Relaxed structures: LiNbO3

Biaxial strain was applied to LiNbO3 in the (0001) plane. Positive strain is tensile. The atoms and the rest of the lattice relaxed, so that the only stress is the imposed one.

LiNbO3 (R-3c), -3% biaxial strain in the (0001) plane, relaxed in LDA (VASP):
{"group": "R-3c", "cell": {"a": 4.976, "c": 13.909}, "sites": [["Li", "6a", 0, 0, 0.25], ["Nb", "6b", 0, 0, 0], ["O", "18e", 0, 0.3696, 0.25]]}

LiNbO3 (R-3c), -1.5% biaxial strain in the (0001) plane, relaxed in LDA (VASP):
{"group": "R-3c", "cell": {"a": 5.053, "c": 13.725}, "sites": [["Li", "6a", 0, 0, 0.25], ["Nb", "6b", 0, 0, 0], ["O", "18e", 0, 0.3724, 0.75]]}

LiNbO3 (R-3c), +1.5% biaxial strain in the (0001) plane, relaxed in LDA (VASP):
{"group": "R-3c", "cell": {"a": 5.207, "c": 13.405}, "sites": [["Li", "6a", 0, 0, 0.25], ["Nb", "6b", 0, 0, 0], ["O", "18e", 0, 0.3801, 0.25]]}

LiNbO3 (R-3c), +3% biaxial strain in the (0001) plane, relaxed in LDA (VASP):
{"group": "R-3c", "cell": {"a": 5.284, "c": 13.263}, "sites": [["Li", "6a", 0, 0, 0.25], ["Nb", "6b", 0, 0, 0], ["O", "18e", 0, 0.385, 0.75]]}

LiNbO3 (R-3c), +3% biaxial strain in the (0001) plane, other dimensions held, relaxed in LDA (VASP):
{"group": "R-3c", "cell": {"a": 5.284, "c": 13.557}, "sites": [["Li", "6a", 0, 0, 0.25], ["Nb", "6b", 0, 0, 0], ["O", "18e", 0, 0.3884, 0.75]]}
